Relaxed structures: CaPd4In2

Films of CaPd4In2 with (100) faces were cut to different thicknesses. Each has the bulk's composition, and bare surfaces. Indices refer to the conventional cell of the ordered crystal (P42/mnm). The in-plane lattice was held at the bulk's, and all atoms relaxed.

CaPd4In2 (P42/mnm), relaxed in PBEsol:
{"group": "P4_2/mnm", "cell": {"a": 7.82, "c": 4.32}, "sites": [["Ca", "2a", 0, 0, 0], ["In", "4f", 0.2173, 0.7827, 0.5], ["Pd", "8i", 0.0976, 0.3564, 0.5]]}

CaPd4In2 (P42/mnm), relaxed in r2SCAN+rVV10:
{"group": "P4_2/mnm", "cell": {"a": 7.872, "c": 4.306}, "sites": [["Ca", "2a", 0, 0, 0], ["In", "4f", 0.2178, 0.7822, 0.5], ["Pd", "8i", 0.0949, 0.3531, 0.5]]}

The (100) surface of CaPd4In2 (P42/mnm), 3.9 Å film, relaxed in r2SCAN:
7
Lattice="7.9246 0 0 0 4.3131 0 0 0 16.3979" pbc="T T F"
In 5.597 2.157 6.138
Pd 4.936 0 7.319
Pd 2.829 2.157 7.467
Ca 0 0 8.199
Pd 5.096 2.157 8.931
Pd 2.989 0 9.078
In 2.327 2.157 10.26

The (100) surface of CaPd4In2 (P42/mnm), 3.9 Å film, relaxed in PBEsol:
7
Lattice="7.8204 0 0 0 4.3204 0 0 0 16.3979" pbc="T T F"
In 5.489 2.16 6.132
Pd 4.871 0 7.327
Pd 2.797 2.16 7.475
Ca 0 0 8.199
Pd 5.024 2.16 8.923
Pd 2.949 0 9.07
In 2.331 2.16 10.266

The (100) surface of CaPd4In2 (P42/mnm), 3.9 Å film, relaxed in r2SCAN+rVV10:
7
Lattice="7.8711 0 0 0 4.3066 0 0 0 16.3979" pbc="T T F"
In 5.557 2.153 6.139
Pd 4.896 0 7.317
Pd 2.806 2.153 7.469
Ca 0 0 8.199
Pd 5.065 2.153 8.929
Pd 2.975 0 9.081
In 2.314 2.153 10.259

The (100) surface of CaPd4In2 (P42/mnm), 7.8 Å film, relaxed in r2SCAN:
14
Lattice="7.9246 0 0 0 4.3131 0 0 0 20.3081" pbc="T T F"
In 6.059 2.157 6.706
Pd 4.729 0 7.342
Pd 2.654 2.157 7.544
Ca 0.587 0 7.824
Pd 4.782 2.157 9.143
Pd 3.084 0 9.399
In 5.84 0 10.131
In 1.878 2.157 10.177
Pd 7.046 2.157 10.909
Pd 0.82 0 11.165
Ca 4.55 2.157 12.484
Pd 6.617 0 12.764
Pd 0.767 2.157 12.966
In 2.097 0 13.602

The (100) surface of CaPd4In2 (P42/mnm), 7.8 Å film, relaxed in PBEsol:
14
Lattice="7.8204 0 0 0 4.3204 0 0 0 20.3081" pbc="T T F"
In 5.961 2.16 6.697
Pd 4.696 0 7.385
Pd 2.642 2.16 7.555
Ca 0.55 0 7.873
Pd 4.723 2.16 9.155
Pd 3.038 0 9.392
In 5.761 0 10.14
In 1.851 2.16 10.168
Pd 6.948 2.16 10.916
Pd 0.813 0 11.153
Ca 4.46 2.16 12.435
Pd 6.552 0 12.753
Pd 0.786 2.16 12.923
In 2.05 0 13.611

The (100) surface of CaPd4In2 (P42/mnm), 7.8 Å film, relaxed in r2SCAN+rVV10:
14
Lattice="7.8711 0 0 0 4.3066 0 0 0 20.3081" pbc="T T F"
In 6.016 2.153 6.705
Pd 4.691 0 7.348
Pd 2.637 2.153 7.551
Ca 0.568 0 7.846
Pd 4.761 2.153 9.137
Pd 3.074 0 9.415
In 5.801 0 10.136
In 1.866 2.153 10.172
Pd 7.009 2.153 10.893
Pd 0.826 0 11.171
Ca 4.504 2.153 12.462
Pd 6.573 0 12.757
Pd 0.756 2.153 12.96
In 2.08 0 13.603

The (100) surface of CaPd4In2 (P42/mnm), 11.7 Å film, relaxed in r2SCAN:
21
Lattice="7.9246 0 0 0 4.3131 0 0 0 24.2183" pbc="T T F"
Ca 1.205 0 7.04
In 6.35 2.157 6.954
Pd 4.877 0 7.406
Pd 2.974 2.157 7.462
Pd 4.879 2.157 9.27
Pd 3.14 0 9.449
In 1.513 2.157 9.758
In 6.145 0 10.025
Pd 7.063 2.157 11.125
Pd 1.104 0 11.321
Ca 3.962 2.157 12.109
Pd 6.82 0 12.897
Pd 0.862 2.157 13.093
In 1.779 0 14.193
In 6.412 2.157 14.46
Pd 4.784 0 14.769
Pd 3.046 2.157 14.948
Pd 3.047 0 16.812
Pd 4.951 2.157 16.757
Ca 6.72 0 17.178
In 1.575 2.157 17.264

The (100) surface of CaPd4In2 (P42/mnm), 11.7 Å film, relaxed in PBEsol:
21
Lattice="7.8204 0 0 0 4.3204 0 0 0 24.2183" pbc="T T F"
In 6.29 2.16 7.028
Ca 1.201 0 7.108
Pd 4.831 0 7.461
Pd 2.957 2.16 7.497
Pd 4.807 2.16 9.317
Pd 3.094 0 9.457
In 1.48 2.16 9.776
In 6.108 0 10.019
Pd 6.926 2.16 11.177
Pd 1.053 0 11.292
Ca 3.91 2.16 12.109
Pd 6.767 0 12.926
Pd 0.894 2.16 13.041
In 1.712 0 14.2
In 6.34 2.16 14.442
Pd 4.727 0 14.761
Pd 3.014 2.16 14.902
Pd 4.863 2.16 16.721
Pd 2.989 0 16.758
Ca 6.62 0 17.11
In 1.53 2.16 17.191

The (100) surface of CaPd4In2 (P42/mnm), 11.7 Å film, relaxed in r2SCAN+rVV10:
21
Lattice="7.8711 0 0 0 4.3066 0 0 0 24.2183" pbc="T T F"
In 6.333 2.153 7.004
Ca 1.201 0 7.056
Pd 4.862 0 7.439
Pd 2.968 2.153 7.48
Pd 4.842 2.153 9.301
Pd 3.122 0 9.466
In 1.492 2.153 9.76
In 6.13 0 10.02
Pd 6.999 2.153 11.146
Pd 1.089 0 11.314
Ca 3.936 2.153 12.109
Pd 6.782 0 12.904
Pd 0.872 2.153 13.072
In 1.741 0 14.198
In 6.379 2.153 14.458
Pd 4.749 0 14.752
Pd 3.03 2.153 14.917
Pd 4.903 2.153 16.738
Pd 3.009 0 16.78
Ca 6.67 0 17.162
In 1.538 2.153 17.214
